Crystal record: BaSr2MgBi2O (I4mm)

This crystal was modelled from BaSr2CaSb2O (I4mm) by replacing Ca by Mg, then replacing Sb by Bi.

How was it computed?
We optimised the atoms and lattice with plane-wave HSE06 in VASP, keeping the symmetry. We then ran TASK (VASP) on the result. For comparison we relaxed it with the machine-learned potential MACE-MPA-0 and PBEsol (VASP).

Computing times, on virtual CPUs of a shared Intel Xeon server
Method | k-points | One run
HSE06 (VASP) | 3×3×3 | 7.2 min on 8 CPUs
PBEsol (VASP) | 8×8×8 | 3.2 min on 2 CPUs
r2SCAN (VASP) | 8×8×8 | 3.8 min on 4 CPUs
r2SCAN (VASP, second run) | 8×8×8 | 8.4 min on 2 CPUs
TASK (VASP) | 8×8×8 | 9.2 min on 2 CPUs
MACE-MPA-0 | n/a | under 1 s on 1 CPU
One run is the wall time to compute the 7-atom cell from scratch, at fixed geometry with those k-points, plus any analysis of its bands, orbitals and charges, which differs between methods. Semilocal runs correct the energies, forces and stresses of HSE06 (VASP) for a coarse k-mesh, and a single run's time leaves them out.

A machine-learned potential finds that this structure, once disturbed, distorts and gains at least 8 meV per atom. Spin-orbit coupling is left out of the properties listed below, though the crystal holds Bi. TASK is a meta-GGA for band gaps, whose exchange depends strongly on the kinetic energy density, with LDA correlation. The HSE06 k-mesh is coarse, which can put its gap about 0.05 eV off.

Where are the atoms?
The crystal is tetragonal, I4mm (No. 107), with a = 4.922 Å, c = 18.693 Å. Its sites are O 2a (0, 0, 0.7889); Mg 2a (0, 0, 0.6833); Sr 4b (0, 1/2, 0.3148); Bi 2a (0, 0, 0.4475), 2a (0, 0, 0.1838); Ba 2a (0, 0, 0.0041).

What is known of its stability?
At 0 K, MACE-MPA-0 finds it unstable, with imaginary vibration at the zone centre (down to 88i cm⁻¹).

What does the calculation predict?
Method | Band gap (eV) | Formation energy (eV/atom) | Volume per atom (Å³)
HSE06 | 0.39 | −1.347 | 32.34
MACE-MPA-0 | n/a | −1.243 | 33.86
TASK | 1.33 | n/a | n/a
PBEsol | 0.03 | −1.288 | 30.89

In HSE06 the gap is indirect; the conduction edge is mainly Bi s and Mg s.